Relaxed structures: Ti2N

Biaxial strain was applied to Ti2N in the (110) plane. Positive strain is tensile. The atoms and the rest of the lattice relaxed, so that the only stress is the imposed one.

Ti2N (P42/mnm), -1% biaxial strain in the (110) plane, relaxed in PBEsol (our DFT code):
{"group": "Cmmm", "cell": {"a": 6.864, "b": 6.968, "c": 2.973}, "sites": [["N", "2a", 0, 0, 0], ["N", "2c", 0, 0.5, 0.5], ["Ti", "4h", 0.203, 0, 0.5], ["Ti", "4i", 0, 0.2966, 0]]}

Ti2N (P42/mnm), -1% biaxial strain in the (110) plane, relaxed in LDA (VASP):
{"group": "Cmmm", "cell": {"a": 6.818, "b": 6.922, "c": 2.955}, "sites": [["N", "2a", 0, 0, 0], ["N", "2c", 0, 0.5, 0.5], ["Ti", "4h", 0.2031, 0, 0.5], ["Ti", "4i", 0, 0.2964, 0]]}

Ti2N (P42/mnm), -1% biaxial strain in the (110) plane, relaxed in r2SCAN (our DFT code):
{"group": "Cmmm", "cell": {"a": 6.909, "b": 7.014, "c": 2.993}, "sites": [["N", "2a", 0, 0, 0], ["N", "2c", 0, 0.5, 0.5], ["Ti", "4h", 0.203, 0, 0.5], ["Ti", "4i", 0, 0.2965, 0]]}

Ti2N (P42/mnm), -1% biaxial strain in the (110) plane, relaxed in r2SCAN-L (VASP):
{"group": "Cmmm", "cell": {"a": 6.92, "b": 7.026, "c": 2.998}, "sites": [["N", "2a", 0, 0, 0], ["N", "2c", 0, 0.5, 0.5], ["Ti", "4h", 0.2035, 0, 0.5], ["Ti", "4i", 0, 0.2961, 0]]}

Ti2N (P42/mnm), -1% biaxial strain in the (110) plane, relaxed in HSE06 (our DFT code):
{"group": "Cmmm", "cell": {"a": 6.877, "b": 6.982, "c": 2.971}, "sites": [["N", "2a", 0, 0, 0], ["N", "2c", 0, 0.5, 0.5], ["Ti", "4h", 0.2023, 0, 0.5], ["Ti", "4i", 0, 0.2972, 0]]}

Ti2N (P42/mnm), -2% biaxial strain in the (110) plane, relaxed in PBEsol (our DFT code):
{"group": "Cmmm", "cell": {"a": 6.795, "b": 7.004, "c": 2.943}, "sites": [["N", "2a", 0, 0, 0], ["N", "2c", 0, 0.5, 0.5], ["Ti", "4h", 0.2032, 0, 0.5], ["Ti", "4i", 0, 0.296, 0]]}

Ti2N (P42/mnm), -2% biaxial strain in the (110) plane, relaxed in LDA (VASP):
{"group": "Cmmm", "cell": {"a": 6.749, "b": 6.958, "c": 2.925}, "sites": [["N", "2a", 0, 0, 0], ["N", "2c", 0, 0.5, 0.5], ["Ti", "4h", 0.2033, 0, 0.5], ["Ti", "4i", 0, 0.2958, 0]]}

Ti2N (P42/mnm), -2% biaxial strain in the (110) plane, relaxed in r2SCAN (our DFT code):
{"group": "Cmmm", "cell": {"a": 6.84, "b": 7.051, "c": 2.962}, "sites": [["N", "2a", 0, 0, 0], ["N", "2c", 0, 0.5, 0.5], ["Ti", "4h", 0.2031, 0, 0.5], ["Ti", "4i", 0, 0.296, 0]]}

Ti2N (P42/mnm), -2% biaxial strain in the (110) plane, relaxed in r2SCAN-L (VASP):
{"group": "Cmmm", "cell": {"a": 6.85, "b": 7.064, "c": 2.968}, "sites": [["N", "2a", 0, 0, 0], ["N", "2c", 0, 0.5, 0.5], ["Ti", "4h", 0.2035, 0, 0.5], ["Ti", "4i", 0, 0.2955, 0]]}

Ti2N (P42/mnm), -2% biaxial strain in the (110) plane, relaxed in HSE06 (our DFT code):
{"group": "Cmmm", "cell": {"a": 6.807, "b": 7.018, "c": 2.941}, "sites": [["N", "2a", 0, 0, 0], ["N", "2c", 0, 0.5, 0.5], ["Ti", "4h", 0.2024, 0, 0.5], ["Ti", "4i", 0, 0.2966, 0]]}

Ti2N (P42/mnm), -3% biaxial strain in the (110) plane, relaxed in PBEsol (our DFT code):
{"group": "Cmmm", "cell": {"a": 6.725, "b": 7.042, "c": 2.913}, "sites": [["N", "2a", 0, 0, 0], ["N", "2c", 0, 0.5, 0.5], ["Ti", "4h", 0.2034, 0, 0.5], ["Ti", "4i", 0, 0.2953, 0]]}

Ti2N (P42/mnm), -3% biaxial strain in the (110) plane, relaxed in LDA (VASP):
{"group": "Cmmm", "cell": {"a": 6.68, "b": 6.996, "c": 2.895}, "sites": [["N", "2a", 0, 0, 0], ["N", "2c", 0, 0.5, 0.5], ["Ti", "4h", 0.2035, 0, 0.5], ["Ti", "4i", 0, 0.2952, 0]]}

Ti2N (P42/mnm), -3% biaxial strain in the (110) plane, relaxed in r2SCAN (our DFT code):
{"group": "Cmmm", "cell": {"a": 6.77, "b": 7.09, "c": 2.932}, "sites": [["N", "2a", 0, 0, 0], ["N", "2c", 0, 0.5, 0.5], ["Ti", "4h", 0.2033, 0, 0.5], ["Ti", "4i", 0, 0.2954, 0]]}

Ti2N (P42/mnm), -3% biaxial strain in the (110) plane, relaxed in r2SCAN-L (VASP):
{"group": "Cmmm", "cell": {"a": 6.78, "b": 7.105, "c": 2.938}, "sites": [["N", "2a", 0, 0, 0], ["N", "2c", 0, 0.5, 0.5], ["Ti", "4h", 0.2036, 0, 0.5], ["Ti", "4i", 0, 0.2949, 0]]}

Ti2N (P42/mnm), -3% biaxial strain in the (110) plane, relaxed in HSE06 (our DFT code):
{"group": "Cmmm", "cell": {"a": 6.738, "b": 7.055, "c": 2.911}, "sites": [["N", "2a", 0, 0, 0], ["N", "2c", 0, 0.5, 0.5], ["Ti", "4h", 0.2025, 0, 0.5], ["Ti", "4i", 0, 0.2961, 0]]}

Ti2N (P42/mnm), -3% biaxial strain in the (110) plane, other dimensions held, relaxed in PBEsol (our DFT code):
{"group": "Cmmm", "cell": {"a": 6.725, "b": 6.933, "c": 2.913}, "sites": [["N", "2a", 0, 0, 0], ["N", "2c", 0, 0.5, 0.5], ["Ti", "4h", 0.2037, 0, 0.5], ["Ti", "4i", 0, 0.2953, 0]]}

Ti2N (P42/mnm), -3% biaxial strain in the (110) plane, other dimensions held, relaxed in LDA (VASP):
{"group": "Cmmm", "cell": {"a": 6.68, "b": 6.887, "c": 2.895}, "sites": [["N", "2a", 0, 0, 0], ["N", "2c", 0, 0.5, 0.5], ["Ti", "4h", 0.2038, 0, 0.5], ["Ti", "4i", 0, 0.2952, 0]]}

Ti2N (P42/mnm), -3% biaxial strain in the (110) plane, other dimensions held, relaxed in r2SCAN (our DFT code):
{"group": "Cmmm", "cell": {"a": 6.77, "b": 6.979, "c": 2.932}, "sites": [["N", "2a", 0, 0, 0], ["N", "2c", 0, 0.5, 0.5], ["Ti", "4h", 0.2037, 0, 0.5], ["Ti", "4i", 0, 0.2954, 0]]}

Ti2N (P42/mnm), -3% biaxial strain in the (110) plane, other dimensions held, relaxed in r2SCAN-L (VASP):
{"group": "Cmmm", "cell": {"a": 6.78, "b": 6.99, "c": 2.938}, "sites": [["N", "2a", 0, 0, 0], ["N", "2c", 0, 0.5, 0.5], ["Ti", "4h", 0.204, 0, 0.5], ["Ti", "4i", 0, 0.295, 0]]}

Ti2N (P42/mnm), -3% biaxial strain in the (110) plane, other dimensions held, relaxed in HSE06 (our DFT code):
{"group": "Cmmm", "cell": {"a": 6.738, "b": 6.946, "c": 2.911}, "sites": [["N", "2a", 0, 0, 0], ["N", "2c", 0, 0.5, 0.5], ["Ti", "4h", 0.203, 0, 0.5], ["Ti", "4i", 0, 0.2959, 0]]}
